Pb3Hg2S3Te2 (R3m)

This crystal was derived from Pb3Cd2S3Te2 (R3m; itself made from PbS by substitution) by replacing Cd by Hg.

Method
Structure relaxed by HSE06 in our DFT code. Also run on that structure: the hybrid HSE03+SOC (our DFT code). Relaxed separately: r2SCAN (our DFT code) and the machine-learned potential MACE-MPA-0.

Computing times, on virtual CPUs of a shared AMD EPYC server
Method | k-points | One run
HSE06 (our DFT code) | 8×8×8 | 1.7 min on 16 CPUs
HSE06 (VASP) | 4×4×4 | not given
r2SCAN (our DFT code) | 8×8×8 | 2.5 min on 2 CPUs
HSE03+SOC (our DFT code) | 5×5×5 | 5.2 min on 16 CPUs
MACE-MPA-0 | n/a | under 1 s on 1 CPU
One run is the wall time to compute the 10-atom cell from scratch, at fixed geometry with those k-points, plus any analysis of its bands, orbitals and charges, which differs between methods. Semilocal runs correct the energies, forces and stresses of HSE06 (VASP) for a coarse k-mesh, and a single run's time leaves them out.

A machine-learned potential finds that this structure, once disturbed, distorts and gains at least 70 meV per atom. The formation energy's elemental references include the S8 molecule. HSE03 is the screened hybrid HSE with about the range that was first printed for it, which is shorter than HSE06's.

Structure
data_Pb3Hg2S3Te2
_symmetry_space_group_name_H-M 'R3m'
_symmetry_Int_Tables_number 160
_cell_length_a 4.264
_cell_length_b 4.264
_cell_length_c 51.56
_cell_angle_alpha 90
_cell_angle_beta 90
_cell_angle_gamma 120
loop_
_atom_site_label
_atom_site_fract_x
_atom_site_fract_y
_atom_site_fract_z
S1 0 0 0.7049
S2 0 0 0.1038
S3 0 0 0.4925
Hg1 0 0 0.799
Hg2 0 0 0.5992
Te1 0 0 0.8981
Te2 0 0 0.299
Pb1 0 0 0.0064
Pb2 0 0 0.4052
Pb3 0 0 0.1918

Stability
At 0 K, MACE-MPA-0 finds it unstable, with imaginary vibration at the zone centre (down to 37i cm⁻¹).

Properties
Property | HSE06 | r2SCAN | HSE03+SOC | MACE-MPA-0
Band gap (eV) | 0.48 | 0.22 | 0.14 | n/a
Formation energy (eV/atom) | −0.295 | −0.357 | n/a | −0.269
Volume per atom (Å³) | 27.06 | 27.24 | n/a | 28.26

In HSE06 the gap is indirect; the conduction edge is mainly Hg s and Pb p.